Computed properties of Sr5Bi2OS (P4/mmm)

This crystal was derived from Ba5Bi2OSe (P4/mmm) by replacing Ba by Sr, then replacing Se by S.

How was it computed?
HSE06: hybrid DFT (VASP), gave the structure
r2SCAN: meta-GGA DFT (VASP), relaxed for itself
SevenNet-0: machine-learned potential, relaxed for itself

Computing times, on virtual CPUs of a shared Intel Xeon server
Method | k-points | One run
HSE06 (VASP) | 3×3×1 | 7.7 min on 2 CPUs
r2SCAN (VASP) | 5×5×2 | 6 min on 1 CPU
TASK (VASP) | 5×5×2 | 4.2 min on 1 CPU
DSH (VASP) | 3×3×1 | 2.5 min on 4 CPUs
SevenNet-0 | n/a | under 1 s on 1 CPU
One run is the wall time to compute the 9-atom cell from scratch, at fixed geometry with those k-points, plus any analysis of its bands, orbitals and charges, which differs between methods. One run of DSH (VASP) leaves out the run for its permittivity. Semilocal runs correct the energies, forces and stresses of HSE06 (VASP) for a coarse k-mesh, and a single run's time leaves them out.

A machine-learned potential finds that this structure, once disturbed, distorts and gains at least 11 meV per atom. Spin-orbit coupling is left out of the properties listed below, though the crystal holds Bi. The formation energy's elemental references include the S8 molecule. The HSE06 k-mesh is coarse, which can put its gap about 0.1 eV off. A review of the runs doubts the band gap from LDA (FLEUR), as the result may owe much to the strain of another method's geometry.

What does the calculation predict?
Band gap (eV): HSE06 gives 1.45, r2SCAN gives 1.26
Formation energy (eV/atom): HSE06 gives −1.692, r2SCAN gives −1.816, SevenNet-0 gives −1.562
Volume per atom (Å³): HSE06 gives 31.56, r2SCAN gives 31.65, SevenNet-0 gives 32.05
Bulk modulus (GPa): HSE06 gives 42, r2SCAN gives 42, SevenNet-0 gives 40

In HSE06 the gap is direct; the valence edge is mainly Bi p; the conduction edge is mainly Sr s, Bi s and Sr d. TASK in the program VASP disagrees on the band gap, giving 2.14 eV. All-electron LDA in the program FLEUR disagrees on the band gap, giving 0.66 eV.

What is known of its stability?
At 0 K, PBEsol in the program VASP finds it unstable, with imaginary vibration at the zone centre (down to 65i cm⁻¹).

Where are the atoms?
{"space_group": "P4/mmm (No. 123)", "abc_angstrom": [4.913, 4.913, 11.765], "angles": [90, 90, 90], "sites": [["O", "1d", 0.5, 0.5, 0.5], ["S", "1c", 0.5, 0.5, 0], ["Sr", "1a", 0, 0, 0], ["Sr", "2e", 0, 0.5, 0.5], ["Sr", "2h", 0.5, 0.5, 0.2447], ["Bi", "2g", 0, 0, 0.2893]]}